Relaxed structures: In5Al3P2Sb6

In In5Al3P2Sb6, one P atom in 4 (next to 3 Al and 1 In) was replaced by N or Si. All runs used one cell of 32 atoms, in which the atoms and the lattice relaxed.

N substituting for P (next to 3 Al and 1 In) in In5Al3P2Sb6 (Pm), 1 in 4, relaxed in PBEsol:
32
Lattice="0 -8.6788 0 8.7734 0 -0.0054 -0.0077 4.3394 12.0939" pbc="T T T"
In 8.698 -4.31 0.057
In 8.698 -0.029 0.057
Sb 2.364 -4.252 1.318
Sb 2.364 -0.088 1.318
Sb 6.288 -4.257 1.426
Sb 6.288 -0.082 1.426
In 2.445 -6.509 2.902
Al 6.303 -6.509 2.902
In 2.28 -2.17 3.129
Al 6.387 -2.17 3.094
Sb 8.708 -6.509 4.263
P 4.48 -6.509 4.419
P 4.449 -2.17 4.474
Sb 8.661 -2.17 4.612
In 4.412 -4.35 5.823
In 4.412 0.011 5.823
In 0.093 -4.483 6.217
In 0.093 0.143 6.217
Sb 6.485 -4.386 7.632
Sb 6.485 0.047 7.632
Sb 2.417 -4.414 7.791
Sb 2.417 0.074 7.791
Al 2.47 -2.17 9.248
In 6.311 -2.17 9.268
In 6.193 2.17 9.384
Al 2.72 2.17 9.472
Sb 0.11 2.17 10.42
Sb 0.069 -2.17 10.483
N 4.236 2.17 10.694
P 4.274 -2.17 10.798
Al 4.319 0.424 11.662
Al 4.319 3.916 11.662

Si substituting for P (next to 3 Al and 1 In) in In5Al3P2Sb6 (Pm), 1 in 4, relaxed in PBEsol:
32
Lattice="0 -8.699 0 8.7967 0 -0.0053 -0.0077 4.3495 12.528" pbc="T T T"
In 8.742 -4.326 0.091
In 8.742 -0.024 0.091
Sb 2.351 -4.393 1.469
Sb 2.351 0.044 1.469
Sb 6.374 -4.378 1.595
Sb 6.374 0.029 1.595
In 2.388 -2.175 3.129
Al 6.362 -2.175 3.132
In 2.328 -6.524 3.234
Al 6.388 -6.524 3.201
Sb 8.717 -2.175 4.509
P 4.471 -6.524 4.641
Sb 8.695 -6.524 4.644
P 4.48 -2.175 4.61
In 4.435 -4.339 6.036
In 4.435 -0.011 6.036
In 0.065 -4.293 6.341
In 0.065 -0.056 6.341
Sb 6.546 -4.362 7.835
Sb 6.546 0.013 7.835
Sb 2.352 -4.333 7.943
Sb 2.352 -0.017 7.943
Al 2.44 -2.175 9.546
In 6.39 -2.175 9.539
Al 2.428 2.175 9.5
In 6.326 2.175 9.581
Sb 0.063 2.175 10.83
Sb 0.077 -2.175 10.884
P 4.317 -2.175 11.073
Si 4.275 2.175 11.117
Al 4.376 -4.322 12.288
Al 4.376 -0.028 12.288
